Relaxed structures: Hf2Ir2Co2ZnIn

In Hf2Ir2Co2ZnIn, every Zn atom was replaced by Ga, Sn or Pb. Each began in the structure of Hf2Ir2Co2ZnIn, and the atoms and the lattice relaxed within its symmetry.

Hf2Ir2Co2ZnIn (P-4m2), spin-polarized, relaxed in LDA (GPAW) (doubtful):
{"group": "P-4m2", "cell": {"a": 4.224, "c": 6.547}, "sites": [["Co", "2g", 0, 0.5, 0.7401], ["Hf", "1a", 0, 0, 0], ["Hf", "1c", 0.5, 0.5, 0.5], ["In", "1b", 0.5, 0.5, 0], ["Ir", "2g", 0, 0.5, 0.2586], ["Zn", "1d", 0, 0, 0.5]]}

Hf2Ir2Co2ZnIn (P-4m2), spin-polarized, relaxed in TPSS (VASP):
{"group": "P-4m2", "cell": {"a": 4.426, "c": 6.255}, "sites": [["Co", "2g", 0, 0.5, 0.7412], ["Hf", "1a", 0, 0, 0], ["Hf", "1c", 0.5, 0.5, 0.5], ["In", "1b", 0.5, 0.5, 0], ["Ir", "2g", 0, 0.5, 0.2574], ["Zn", "1d", 0, 0, 0.5]]}

Hf2Ir2Co2ZnIn (P-4m2), spin-polarized, relaxed in MS0 (VASP):
{"group": "P-4m2", "cell": {"a": 4.42, "c": 6.256}, "sites": [["Co", "2g", 0, 0.5, 0.7394], ["Hf", "1a", 0, 0, 0], ["Hf", "1c", 0.5, 0.5, 0.5], ["In", "1b", 0.5, 0.5, 0], ["Ir", "2g", 0, 0.5, 0.2566], ["Zn", "1d", 0, 0, 0.5]]}

Hf2Ir2Co2InSn (P-4m2), spin-polarized, relaxed in PBEsol (VASP):
{"group": "P-4m2", "cell": {"a": 4.484, "c": 6.331}, "sites": [["Co", "2g", 0, 0.5, 0.7491], ["Hf", "1a", 0, 0, 0], ["Hf", "1c", 0.5, 0.5, 0.5], ["In", "1b", 0.5, 0.5, 0], ["Ir", "2g", 0, 0.5, 0.2528], ["Sn", "1d", 0, 0, 0.5]]}

Hf2Ir2Co2InPb (P-4m2), spin-polarized, relaxed in PBEsol (VASP):
{"group": "P-4m2", "cell": {"a": 4.514, "c": 6.378}, "sites": [["Co", "2g", 0, 0.5, 0.7552], ["Hf", "1a", 0, 0, 0], ["Hf", "1c", 0.5, 0.5, 0.5], ["In", "1b", 0.5, 0.5, 0], ["Ir", "2g", 0, 0.5, 0.2456], ["Pb", "1d", 0, 0, 0.5]]}

Hf2Ir2Co2InPb (P-4m2), spin-polarized, relaxed in TPSS (VASP):
{"group": "P-4m2", "cell": {"a": 4.544, "c": 6.419}, "sites": [["Co", "2g", 0, 0.5, 0.7555], ["Hf", "1a", 0, 0, 0], ["Hf", "1c", 0.5, 0.5, 0.5], ["In", "1b", 0.5, 0.5, 0], ["Ir", "2g", 0, 0.5, 0.2466], ["Pb", "1d", 0, 0, 0.5]]}

Hf2Ir2Co2InPb (P-4m2), spin-polarized, relaxed in MS0 (VASP):
{"group": "P-4m2", "cell": {"a": 4.532, "c": 6.403}, "sites": [["Co", "2g", 0, 0.5, 0.758], ["Hf", "1a", 0, 0, 0], ["Hf", "1c", 0.5, 0.5, 0.5], ["In", "1b", 0.5, 0.5, 0], ["Ir", "2g", 0, 0.5, 0.2473], ["Pb", "1d", 0, 0, 0.5]]}

Hf2Ir2Co2InSn (P-4m2), held on the lattice of Hf2Ir2Co2ZnIn, spin-polarized, relaxed in r2SCAN (VASP):
{"group": "P-4m2", "cell": {"a": 4.439, "c": 6.277}, "sites": [["Co", "2g", 0, 0.5, 0.7502], ["Hf", "1a", 0, 0, 0], ["Hf", "1c", 0.5, 0.5, 0.5], ["In", "1b", 0.5, 0.5, 0], ["Ir", "2g", 0, 0.5, 0.2532], ["Sn", "1d", 0, 0, 0.5]]}

Hf2Ir2Co2InSn (P-4m2), held on the lattice of Hf2Ir2Co2ZnIn, spin-polarized, relaxed in PBEsol (VASP):
{"group": "P-4m2", "cell": {"a": 4.398, "c": 6.218}, "sites": [["Co", "2g", 0, 0.5, 0.7491], ["Hf", "1a", 0, 0, 0], ["Hf", "1c", 0.5, 0.5, 0.5], ["In", "1b", 0.5, 0.5, 0], ["Ir", "2g", 0, 0.5, 0.2524], ["Sn", "1d", 0, 0, 0.5]]}
